Relaxed structures: In3AlN3As

In In3AlN3As, every In atom was replaced by Ga or Sb. Each began in the structure of In3AlN3As, and the atoms and the lattice relaxed within its symmetry.

In3AlN3As (Pm), relaxed in PBEsol (our DFT code):
{"group": "Pm", "cell": {"a": 5.587, "b": 3.5, "c": 7.059, "beta": 91.89}, "sites": [["Al", "1a", 0.0067, 0, 0.1606], ["As", "1b", 0.3913, 0.5, 0.6325], ["In", "1a", 0.5011, 0, 0.8903], ["In", "1b", 0.5302, 0.5, 0.2812], ["In", "1b", 0.946, 0.5, 0.7271], ["N", "1a", 0.3513, 0, 0.1617], ["N", "1a", 0.8884, 0, 0.8967], ["N", "1b", 0.905, 0.5, 0.2498]]}

In3AlN3As (Pm), relaxed in SOGGA11 (VASP):
{"group": "Pm", "cell": {"a": 5.518, "b": 3.511, "c": 7.338, "beta": 91.95}, "sites": [["Al", "1a", 0.0001, 0, 0.1514], ["As", "1b", 0.4069, 0.5, 0.6361], ["In", "1a", 0.498, 0, 0.9012], ["In", "1b", 0.5259, 0.5, 0.2825], ["In", "1b", 0.9463, 0.5, 0.734], ["N", "1a", 0.347, 0, 0.1625], ["N", "1a", 0.8934, 0, 0.8972], ["N", "1b", 0.9024, 0.5, 0.235]]}

In3AlN3As (Pm), relaxed in HISS+SOC (our DFT code):
{"group": "Pm", "cell": {"a": 5.518, "b": 3.565, "c": 7.061, "beta": 90.65}, "sites": [["Al", "1a", 0.9995, 0, 0.1595], ["As", "1b", 0.4014, 0.5, 0.6361], ["In", "1a", 0.4999, 0, 0.8831], ["In", "1b", 0.5166, 0.5, 0.2747], ["In", "1b", 0.9742, 0.5, 0.7606], ["N", "1a", 0.3481, 0, 0.1562], ["N", "1a", 0.8872, 0, 0.8954], ["N", "1b", 0.893, 0.5, 0.2344]]}

Ga3AlN3As (Pm), relaxed in PBEsol (our DFT code):
{"group": "Pm", "cell": {"a": 5.482, "b": 3.337, "c": 5.903, "beta": 90.62}, "sites": [["Al", "1a", 0.0159, 0, 0.1675], ["As", "1b", 0.369, 0.5, 0.6551], ["Ga", "1a", 0.5272, 0, 0.8791], ["Ga", "1b", 0.5256, 0.5, 0.2918], ["Ga", "1b", 0.9399, 0.5, 0.6687], ["N", "1a", 0.374, 0, 0.1698], ["N", "1a", 0.8801, 0, 0.8564], ["N", "1b", 0.8883, 0.5, 0.3115]]}

Ga3AlN3As (Pm), relaxed in SOGGA11 (VASP):
{"group": "Pm", "cell": {"a": 5.485, "b": 3.329, "c": 5.933, "beta": 90.78}, "sites": [["Al", "1a", 0.0161, 0, 0.1683], ["As", "1b", 0.3691, 0.5, 0.6525], ["Ga", "1a", 0.5281, 0, 0.8816], ["Ga", "1b", 0.5265, 0.5, 0.2885], ["Ga", "1b", 0.9369, 0.5, 0.6689], ["N", "1a", 0.3728, 0, 0.1691], ["N", "1a", 0.8813, 0, 0.8593], ["N", "1b", 0.8893, 0.5, 0.3118]]}

Ga3AlN3As (Pm), relaxed in HSE06 (our DFT code):
{"group": "Pm", "cell": {"a": 5.472, "b": 3.354, "c": 5.889, "beta": 90.59}, "sites": [["Al", "1a", 0.0156, 0, 0.1668], ["As", "1b", 0.3707, 0.5, 0.6571], ["Ga", "1a", 0.5263, 0, 0.8779], ["Ga", "1b", 0.5235, 0.5, 0.2924], ["Ga", "1b", 0.9424, 0.5, 0.6692], ["N", "1a", 0.3742, 0, 0.1696], ["N", "1a", 0.8798, 0, 0.8555], ["N", "1b", 0.8876, 0.5, 0.3115]]}

Ga3AlN3As (Pm), relaxed in HISS+SOC (our DFT code):
{"group": "Pm", "cell": {"a": 5.445, "b": 3.333, "c": 5.845, "beta": 90.58}, "sites": [["Al", "1a", 0.0155, 0, 0.1667], ["As", "1b", 0.3705, 0.5, 0.6578], ["Ga", "1a", 0.5265, 0, 0.8772], ["Ga", "1b", 0.5228, 0.5, 0.2934], ["Ga", "1b", 0.944, 0.5, 0.6688], ["N", "1a", 0.3754, 0, 0.1693], ["N", "1a", 0.879, 0, 0.8542], ["N", "1b", 0.8863, 0.5, 0.3127]]}

Sb3AlN3As (Pm), unstable to distortion according to a learned potential, relaxed in r2SCAN (our DFT code):
{"group": "Pm", "cell": {"a": 5.557, "b": 3.178, "c": 8.823, "beta": 102.16}, "sites": [["Al", "1a", 0.8787, 0, 0.8533], ["As", "1b", 0.7788, 0.5, 0.3912], ["N", "1a", 0.1973, 0, 0.808], ["N", "1a", 0.9376, 0, 0.0821], ["N", "1b", 0.6994, 0.5, 0.8133], ["Sb", "1a", 0.5724, 0, 0.1258], ["Sb", "1b", 0.1222, 0.5, 0.2261], ["Sb", "1b", 0.3336, 0.5, 0.7004]]}

Sb3AlN3As (Pm), unstable to distortion according to a learned potential, relaxed in HSE06 (our DFT code):
{"group": "Pm", "cell": {"a": 5.529, "b": 3.146, "c": 8.98, "beta": 103.3}, "sites": [["Al", "1a", 0.8764, 0, 0.8554], ["As", "1b", 0.791, 0.5, 0.3879], ["N", "1a", 0.1962, 0, 0.8127], ["N", "1a", 0.9382, 0, 0.0826], ["N", "1b", 0.6944, 0.5, 0.8144], ["Sb", "1a", 0.5712, 0, 0.1181], ["Sb", "1b", 0.1267, 0.5, 0.2245], ["Sb", "1b", 0.3258, 0.5, 0.7045]]}

Sb3AlN3As (Pm), unstable to distortion according to a learned potential, relaxed in HISS+SOC (our DFT code):
{"group": "Pm", "cell": {"a": 5.52, "b": 3.13, "c": 8.833, "beta": 102.1}, "sites": [["Al", "1a", 0.878, 0, 0.8533], ["As", "1b", 0.7848, 0.5, 0.3907], ["N", "1a", 0.1957, 0, 0.8072], ["N", "1a", 0.9375, 0, 0.0842], ["N", "1b", 0.6956, 0.5, 0.815], ["Sb", "1a", 0.5745, 0, 0.1226], ["Sb", "1b", 0.1208, 0.5, 0.2241], ["Sb", "1b", 0.3332, 0.5, 0.7028]]}

Ga3AlN3As (Pm), held on the lattice of In3AlN3As, relaxed in PBEsol (our DFT code):
{"group": "Pm", "cell": {"a": 5.587, "b": 3.5, "c": 7.059, "beta": 91.89}, "sites": [["Al", "1a", 0.0002, 0, 0.1562], ["As", "1b", 0.3769, 0.5, 0.6635], ["Ga", "1a", 0.51, 0, 0.8832], ["Ga", "1b", 0.5335, 0.5, 0.2357], ["Ga", "1b", 0.9844, 0.5, 0.8018], ["N", "1a", 0.3691, 0, 0.1497], ["N", "1a", 0.8707, 0, 0.8887], ["N", "1b", 0.8753, 0.5, 0.2212]]}

Ga3AlN3As (Pm), held on the lattice of In3AlN3As, relaxed in SOGGA11 (VASP):
{"group": "Pm", "cell": {"a": 5.518, "b": 3.51, "c": 7.338, "beta": 91.99}, "sites": [["Al", "1a", 0.0053, 0, 0.1459], ["As", "1b", 0.3646, 0.5, 0.6847], ["Ga", "1a", 0.5008, 0, 0.8858], ["Ga", "1b", 0.5451, 0.5, 0.1996], ["Ga", "1b", 0.9774, 0.5, 0.8262], ["N", "1a", 0.3738, 0, 0.1489], ["N", "1a", 0.8634, 0, 0.8967], ["N", "1b", 0.8897, 0.5, 0.2122]]}

Ga3AlN3As (Pm), held on the lattice of In3AlN3As, relaxed in r2SCAN (our DFT code):
{"group": "Pm", "cell": {"a": 5.574, "b": 3.52, "c": 7.141, "beta": 91.39}, "sites": [["Al", "1a", 0.9988, 0, 0.1547], ["As", "1b", 0.3778, 0.5, 0.6707], ["Ga", "1a", 0.51, 0, 0.8814], ["Ga", "1b", 0.5329, 0.5, 0.2292], ["Ga", "1b", 0.9857, 0.5, 0.8067], ["N", "1a", 0.3686, 0, 0.1482], ["N", "1a", 0.8713, 0, 0.8912], ["N", "1b", 0.8749, 0.5, 0.2179]]}

Ga3AlN3As (Pm), held on the lattice of In3AlN3As, relaxed in HSE06 (our DFT code):
{"group": "Pm", "cell": {"a": 5.546, "b": 3.572, "c": 7.142, "beta": 90.79}, "sites": [["Al", "1a", 0.998, 0, 0.1526], ["As", "1b", 0.3797, 0.5, 0.6757], ["Ga", "1a", 0.51, 0, 0.8801], ["Ga", "1b", 0.5313, 0.5, 0.2235], ["Ga", "1b", 0.9859, 0.5, 0.8147], ["N", "1a", 0.3686, 0, 0.1488], ["N", "1a", 0.8718, 0, 0.8921], ["N", "1b", 0.8747, 0.5, 0.2125]]}

Ga3AlN3As (Pm), held on the lattice of In3AlN3As, relaxed in HISS+SOC (our DFT code):
{"group": "Pm", "cell": {"a": 5.52, "b": 3.564, "c": 7.056, "beta": 90.65}, "sites": [["Al", "1a", 0.9976, 0, 0.1537], ["As", "1b", 0.3798, 0.5, 0.6756], ["Ga", "1a", 0.5115, 0, 0.8792], ["Ga", "1b", 0.5302, 0.5, 0.2265], ["Ga", "1b", 0.9854, 0.5, 0.8134], ["N", "1a", 0.3703, 0, 0.149], ["N", "1a", 0.8724, 0, 0.8901], ["N", "1b", 0.8729, 0.5, 0.2126]]}
